Relaxed structures: NiTi

A uniaxial stress strained NiTi along [0001]. Positive strain is tensile. The atoms and the rest of the lattice relaxed, so that the only stress is the imposed one.

NiTi (P-3), relaxed in HSE06:
{"group": "P-3", "cell": {"a": 7.207, "c": 5.347}, "sites": [["Ni", "1b", 0, 0, 0.5], ["Ni", "2d", "1/3", "2/3", 0.408], ["Ni", "6g", 0.033, 0.6918, 0.1325], ["Ti", "1a", 0, 0, 0], ["Ti", "2d", "1/3", "2/3", 0.9657], ["Ti", "6g", 0.0104, 0.6683, 0.6569]]}

NiTi (P-3), -1% uniaxial strain along [0001], relaxed in r2SCAN:
{"group": "P-3", "cell": {"a": 7.241, "c": 5.275}, "sites": [["Ni", "1b", 0, 0, 0.5], ["Ni", "2d", "1/3", "2/3", 0.4099], ["Ni", "6g", 0.0288, 0.6888, 0.1386], ["Ti", "1a", 0, 0, 0], ["Ti", "2d", "1/3", "2/3", 0.957], ["Ti", "6g", 0.0125, 0.6683, 0.6544]]}

NiTi (P-3), -1% uniaxial strain along [0001], relaxed in PBEsol:
{"group": "P-3", "cell": {"a": 7.215, "c": 5.212}, "sites": [["Ni", "1b", 0, 0, 0.5], ["Ni", "2d", "1/3", "2/3", 0.4115], ["Ni", "6g", 0.0269, 0.6864, 0.1398], ["Ti", "1a", 0, 0, 0], ["Ti", "2d", "1/3", "2/3", 0.9512], ["Ti", "6g", 0.0114, 0.6683, 0.6532]]}

NiTi (P-3), -0.5% uniaxial strain along [0001], relaxed in r2SCAN:
{"group": "P-3", "cell": {"a": 7.227, "c": 5.301}, "sites": [["Ni", "1b", 0, 0, 0.5], ["Ni", "2d", "1/3", "2/3", 0.4094], ["Ni", "6g", 0.0289, 0.689, 0.1388], ["Ti", "1a", 0, 0, 0], ["Ti", "2d", "1/3", "2/3", 0.959], ["Ti", "6g", 0.0139, 0.669, 0.6546]]}

NiTi (P-3), -0.5% uniaxial strain along [0001], relaxed in PBEsol:
{"group": "P-3", "cell": {"a": 7.201, "c": 5.238}, "sites": [["Ni", "1b", 0, 0, 0.5], ["Ni", "2d", "1/3", "2/3", 0.4111], ["Ni", "6g", 0.0271, 0.6866, 0.1399], ["Ti", "1a", 0, 0, 0], ["Ti", "2d", "1/3", "2/3", 0.953], ["Ti", "6g", 0.0126, 0.6688, 0.6534]]}

NiTi (P-3), +0.5% uniaxial strain along [0001], relaxed in r2SCAN:
{"group": "P-3", "cell": {"a": 7.198, "c": 5.355}, "sites": [["Ni", "1b", 0, 0, 0.5], ["Ni", "2d", "1/3", "2/3", 0.4084], ["Ni", "6g", 0.0291, 0.6894, 0.139], ["Ti", "1a", 0, 0, 0], ["Ti", "2d", "1/3", "2/3", 0.9626], ["Ti", "6g", 0.0166, 0.6701, 0.655]]}

NiTi (P-3), +0.5% uniaxial strain along [0001], relaxed in PBEsol:
{"group": "P-3", "cell": {"a": 7.173, "c": 5.291}, "sites": [["Ni", "1b", 0, 0, 0.5], ["Ni", "2d", "1/3", "2/3", 0.4101], ["Ni", "6g", 0.0275, 0.687, 0.1401], ["Ti", "1a", 0, 0, 0], ["Ti", "2d", "1/3", "2/3", 0.9564], ["Ti", "6g", 0.015, 0.6698, 0.6538]]}

NiTi (P-3), +1% uniaxial strain along [0001], relaxed in r2SCAN:
{"group": "P-3", "cell": {"a": 7.185, "c": 5.381}, "sites": [["Ni", "1b", 0, 0, 0.5], ["Ni", "2d", "1/3", "2/3", 0.4079], ["Ni", "6g", 0.0291, 0.6895, 0.1391], ["Ti", "1a", 0, 0, 0], ["Ti", "2d", "1/3", "2/3", 0.9641], ["Ti", "6g", 0.0179, 0.6707, 0.6552]]}

NiTi (P-3), +1% uniaxial strain along [0001], relaxed in PBEsol:
{"group": "P-3", "cell": {"a": 7.159, "c": 5.317}, "sites": [["Ni", "1b", 0, 0, 0.5], ["Ni", "2d", "1/3", "2/3", 0.4096], ["Ni", "6g", 0.0276, 0.6872, 0.1402], ["Ti", "1a", 0, 0, 0], ["Ti", "2d", "1/3", "2/3", 0.958], ["Ti", "6g", 0.0162, 0.6703, 0.654]]}

NiTi (P-3), +1% uniaxial strain along [0001], other dimensions held, relaxed in r2SCAN:
{"group": "P-3", "cell": {"a": 7.213, "c": 5.381}, "sites": [["Ni", "1b", 0, 0, 0.5], ["Ni", "2d", "1/3", "2/3", 0.4082], ["Ni", "6g", 0.0292, 0.6895, 0.1387], ["Ti", "1a", 0, 0, 0], ["Ti", "2d", "1/3", "2/3", 0.964], ["Ti", "6g", 0.0166, 0.6702, 0.6553]]}

NiTi (P-3), +1% uniaxial strain along [0001], other dimensions held, relaxed in PBEsol:
{"group": "P-3", "cell": {"a": 7.187, "c": 5.317}, "sites": [["Ni", "1b", 0, 0, 0.5], ["Ni", "2d", "1/3", "2/3", 0.4099], ["Ni", "6g", 0.0277, 0.6872, 0.14], ["Ti", "1a", 0, 0, 0], ["Ti", "2d", "1/3", "2/3", 0.958], ["Ti", "6g", 0.0152, 0.6699, 0.6541]]}

NiTi (P-3), +1% uniaxial strain along [0001], other dimensions held, relaxed in HSE06:
{"group": "P-3", "cell": {"a": 7.195, "c": 5.412}, "sites": [["Ni", "1b", 0, 0, 0.5], ["Ni", "2d", "1/3", "2/3", 0.4065], ["Ni", "6g", 0.0324, 0.6912, 0.1317], ["Ti", "1a", 0, 0, 0], ["Ti", "2d", "1/3", "2/3", 0.9686], ["Ti", "6g", 0.012, 0.6693, 0.6575]]}
